Relaxed structures: TaWV2S8

One point defect at a time was put into TaWV2S8: W-on-S antisite (next to 2 Ta and 1 V); Ta-on-V antisite (site 2 of 2). The perfect cell has 24 atoms. Its lattice was held, and the atoms relaxed.

TaWV2S8 (Pmm2), spin-polarized, relaxed in rVV10:
{"group": "Pmm2", "cell": {"a": 3.259, "b": 12.197, "c": 5.648}, "sites": [["S", "2g", 0, 0.1287, 0.1587], ["S", "2g", 0, 0.3764, 0.827], ["S", "2h", 0.5, 0.1253, 0.6748], ["S", "2h", 0.5, 0.3753, 0.3382], ["Ta", "1c", 0.5, 0, 0.335], ["V", "1a", 0, 0, 0.8338], ["V", "1d", 0.5, 0.5, 0.6711], ["W", "1b", 0, 0.5, 0.1627]]}

A neutral Ta-on-V antisite (site 2 of 2) in TaWV2S8 (Pmm2), 24-atom cell, spin-polarized, relaxed in rVV10:
{"group": "Amm2", "cell": {"a": 12.197, "b": 6.519, "c": 11.295}, "sites": [["S", "4c", 0.1253, 0, 0.9127], ["S", "4c", 0.1254, 0, 0.4126], ["S", "4c", 0.3719, 0, 0.5856], ["S", "4c", 0.375, 0, 0.0807], ["S", "8f", 0.1285, 0.2499, 0.1707], ["S", "8f", 0.3726, 0.2427, 0.8342], ["Ta", "2a", 0, 0, 0.0824], ["Ta", "2a", 0, 0, 0.5824], ["Ta", "2b", 0.5, 0, 0.4146], ["V", "2b", 0.5, 0, 0.9141], ["V", "4d", 0, 0.25, 0.8333], ["W", "4e", 0.5, 0.2489, 0.1687]]}
